Relaxed structures: TaPd3

The amount of Re in TaPd3 was varied, by putting it in place of one Pd atom (site 2 of 2) in cells of 36, 20 and 8 atoms. In each cell the atoms and the lattice relaxed.

TaPd3 (I4/mmm), relaxed in WC (GPAW):
{"group": "I4/mmm", "cell": {"a": 3.887, "c": 7.974}, "sites": [["Pd", "2b", 0, 0, 0.5], ["Pd", "4d", 0, 0.5, 0.25], ["Ta", "2a", 0, 0, 0]]}

Re substituting for Pd (site 2 of 2) in TaPd3 (I4/mmm), 3.7% Re, relaxed in r2SCAN (our DFT code):
{"group": "I-4m2", "cell": {"a": 11.764, "c": 7.924}, "sites": [["Pd", "2b", 0, 0, 0.5], ["Pd", "2d", 0, 0.5, 0.75], ["Pd", "8g", 0.1655, 0.1655, 0.5], ["Pd", "8g", 0.1695, 0.1695, 0], ["Pd", "8h", 0.1662, 0.3338, 0.25], ["Pd", "8i", 0, 0.1683, 0.7552], ["Pd", "8i", 0, 0.3327, 0.5025], ["Pd", "8i", 0, 0.3356, 0.0019], ["Re", "2a", 0, 0, 0], ["Ta", "2c", 0, 0.5, 0.25], ["Ta", "8h", 0.1669, 0.3331, 0.75], ["Ta", "8i", 0, 0.1648, 0.2418]]}

Re substituting for Pd (site 2 of 2) in TaPd3 (I4/mmm), 3.7% Re, relaxed in PBEsol (our DFT code):
{"group": "I-4m2", "cell": {"a": 11.692, "c": 7.885}, "sites": [["Pd", "2b", 0, 0, 0.5], ["Pd", "2d", 0, 0.5, 0.75], ["Pd", "8g", 0.1657, 0.1657, 0.5], ["Pd", "8g", 0.169, 0.169, 0], ["Pd", "8h", 0.1663, 0.3337, 0.25], ["Pd", "8i", 0, 0.1674, 0.7552], ["Pd", "8i", 0, 0.3326, 0.5023], ["Pd", "8i", 0, 0.3354, 0.0015], ["Re", "2a", 0, 0, 0], ["Ta", "2c", 0, 0.5, 0.25], ["Ta", "8h", 0.1668, 0.3332, 0.75], ["Ta", "8i", 0, 0.1654, 0.2439]]}

Re substituting for Pd (site 2 of 2) in TaPd3 (I4/mmm), 3.7% Re, relaxed in r2SCAN+SOC (our DFT code):
{"group": "I-4m2", "cell": {"a": 11.762, "c": 7.924}, "sites": [["Pd", "2b", 0, 0, 0.5], ["Pd", "2d", 0, 0.5, 0.75], ["Pd", "8g", 0.1656, 0.1656, 0.5], ["Pd", "8g", 0.1693, 0.1693, 0], ["Pd", "8h", 0.1662, 0.3338, 0.25], ["Pd", "8i", 0, 0.1682, 0.755], ["Pd", "8i", 0, 0.3328, 0.5024], ["Pd", "8i", 0, 0.3355, 0.0018], ["Re", "2a", 0, 0, 0], ["Ta", "2c", 0, 0.5, 0.25], ["Ta", "8h", 0.1669, 0.3331, 0.75], ["Ta", "8i", 0, 0.165, 0.2424]]}

Re substituting for Pd (site 2 of 2) in TaPd3 (I4/mmm), 3.7% Re, relaxed in HSE06 (our DFT code):
{"group": "I-4m2", "cell": {"a": 11.74, "c": 7.917}, "sites": [["Pd", "2b", 0, 0, 0.5], ["Pd", "2d", 0, 0.5, 0.75], ["Pd", "8g", 0.1655, 0.1655, 0.5], ["Pd", "8g", 0.1698, 0.1698, 0], ["Pd", "8h", 0.166, 0.334, 0.25], ["Pd", "8i", 0, 0.1686, 0.7558], ["Pd", "8i", 0, 0.3329, 0.5031], ["Pd", "8i", 0, 0.3357, 0.0021], ["Re", "2a", 0, 0, 0], ["Ta", "2c", 0, 0.5, 0.25], ["Ta", "8h", 0.1671, 0.3329, 0.75], ["Ta", "8i", 0, 0.1647, 0.2406]]}

Re substituting for Pd (site 2 of 2) in TaPd3 (I4/mmm), 6.67% Re, relaxed in r2SCAN (our DFT code):
{"group": "I-4", "cell": {"a": 8.81, "c": 7.868}, "sites": [["Pd", "2b", 0, 0, 0.5], ["Pd", "2c", 0, 0.5, 0.25], ["Pd", "8g", 0.0984, 0.7031, 0.4978], ["Pd", "8g", 0.1003, 0.2014, 0.7566], ["Pd", "8g", 0.1004, 0.6951, 0.9983], ["Re", "2a", 0, 0, 0], ["Ta", "2d", 0, 0.5, 0.75], ["Ta", "8g", 0.099, 0.198, 0.2401]]}

Re substituting for Pd (site 2 of 2) in TaPd3 (I4/mmm), 6.67% Re, relaxed in PBEsol (our DFT code):
{"group": "I-4", "cell": {"a": 8.748, "c": 7.843}, "sites": [["Pd", "2b", 0, 0, 0.5], ["Pd", "2c", 0, 0.5, 0.25], ["Pd", "8g", 0.0986, 0.7026, 0.4982], ["Pd", "8g", 0.0997, 0.2005, 0.7564], ["Pd", "8g", 0.1006, 0.6958, 0.9985], ["Re", "2a", 0, 0, 0], ["Ta", "2d", 0, 0.5, 0.75], ["Ta", "8g", 0.0993, 0.1988, 0.2425]]}

Re substituting for Pd (site 2 of 2) in TaPd3 (I4/mmm), 6.67% Re, relaxed in r2SCAN+SOC (our DFT code):
{"group": "I-4", "cell": {"a": 8.806, "c": 7.871}, "sites": [["Pd", "2b", 0, 0, 0.5], ["Pd", "2c", 0, 0.5, 0.25], ["Pd", "8g", 0.0985, 0.7029, 0.4979], ["Pd", "8g", 0.1002, 0.2012, 0.7562], ["Pd", "8g", 0.1004, 0.6954, 0.9983], ["Re", "2a", 0, 0, 0], ["Ta", "2d", 0, 0.5, 0.75], ["Ta", "8g", 0.0992, 0.1983, 0.2409]]}

Re substituting for Pd (site 2 of 2) in TaPd3 (I4/mmm), 6.67% Re, relaxed in HSE06 (our DFT code):
{"group": "I-4", "cell": {"a": 8.803, "c": 7.847}, "sites": [["Pd", "2b", 0, 0, 0.5], ["Pd", "2c", 0, 0.5, 0.25], ["Pd", "8g", 0.0982, 0.7034, 0.4975], ["Pd", "8g", 0.1002, 0.6947, 0.9978], ["Pd", "8g", 0.1005, 0.2016, 0.7571], ["Re", "2a", 0, 0, 0], ["Ta", "2d", 0, 0.5, 0.75], ["Ta", "8g", 0.0991, 0.198, 0.2384]]}

Re substituting for Pd (site 2 of 2) in TaPd3 (I4/mmm), 16.7% Re, relaxed in r2SCAN (our DFT code):
8
Lattice="1.9959 1.9959 -3.8501 1.9959 1.9959 3.8501 3.985 -3.985 0" pbc="T T T"
Pd 3.987 -1.991 -1.925
Pd 1.994 0.002 -1.925
Pd 2.007 -2.007 0
Pd 5.966 -1.975 0
Ta 0.008 -0.008 0
Ta 3.98 0.012 0
Re 3.987 -1.991 1.925
Pd 1.994 0.002 1.925

Re substituting for Pd (site 2 of 2) in TaPd3 (I4/mmm), 16.7% Re, relaxed in PBEsol (our DFT code):
8
Lattice="1.98 1.98 -3.849 1.98 1.98 3.849 3.9513 -3.9513 0" pbc="T T T"
Pd 3.953 -1.973 -1.924
Pd 1.978 0.002 -1.924
Pd 1.994 -1.994 0
Pd 5.913 -1.953 0
Ta 0.013 -0.013 0
Ta 3.943 0.017 0
Re 3.953 -1.973 1.924
Pd 1.978 0.002 1.924

Re substituting for Pd (site 2 of 2) in TaPd3 (I4/mmm), 16.7% Re, relaxed in WC (GPAW):
8
Lattice="1.9855 1.9855 -3.8586 1.9855 1.9855 3.8586 3.963 -3.963 0" pbc="T T T"
Pd 3.965 -1.979 -1.929
Pd 1.984 0.002 -1.929
Pd 2 -2 0
Pd 5.93 -1.959 0
Ta 0.011 -0.011 0
Ta 3.956 0.015 0
Re 3.965 -1.979 1.929
Pd 1.984 0.002 1.929

Re substituting for Pd (site 2 of 2) in TaPd3 (I4/mmm), 16.7% Re, relaxed in r2SCAN+SOC (our DFT code):
8
Lattice="1.9947 1.9947 -3.8535 1.9947 1.9947 3.8535 3.9844 -3.9844 0" pbc="T T T"
Pd 3.986 -1.991 -1.927
Pd 1.993 0.001 -1.927
Pd 2.008 -2.008 0
Pd 5.963 -1.974 0
Ta 0.011 -0.011 0
Ta 3.976 0.013 0
Re 3.986 -1.991 1.927
Pd 1.993 0.001 1.927

Re substituting for Pd (site 2 of 2) in TaPd3 (I4/mmm), 16.7% Re, relaxed in HSE12s (our DFT code):
8
Lattice="1.9961 1.9961 -3.815 1.9961 1.9961 3.815 3.9865 -3.9865 0" pbc="T T T"
Pd 3.988 -1.992 -1.908
Pd 1.995 0.001 -1.908
Pd 2.009 -2.009 0
Pd 5.967 -1.975 0
Ta 0.009 -0.009 0
Ta 3.98 0.012 0
Re 3.988 -1.992 1.908
Pd 1.995 0.001 1.908

Re substituting for Pd (site 2 of 2) in TaPd3 (I4/mmm), 16.7% Re, relaxed in HSE06 (our DFT code):
8
Lattice="1.9954 1.9954 -3.8316 1.9954 1.9954 3.8316 3.9861 -3.9861 0" pbc="T T T"
Pd 3.987 -1.992 -1.916
Pd 1.994 0.001 -1.916
Pd 2.01 -2.01 0
Pd 5.964 -1.973 0
Ta 0.014 -0.014 0
Ta 3.975 0.016 0
Re 3.987 -1.992 1.916
Pd 1.994 0.001 1.916
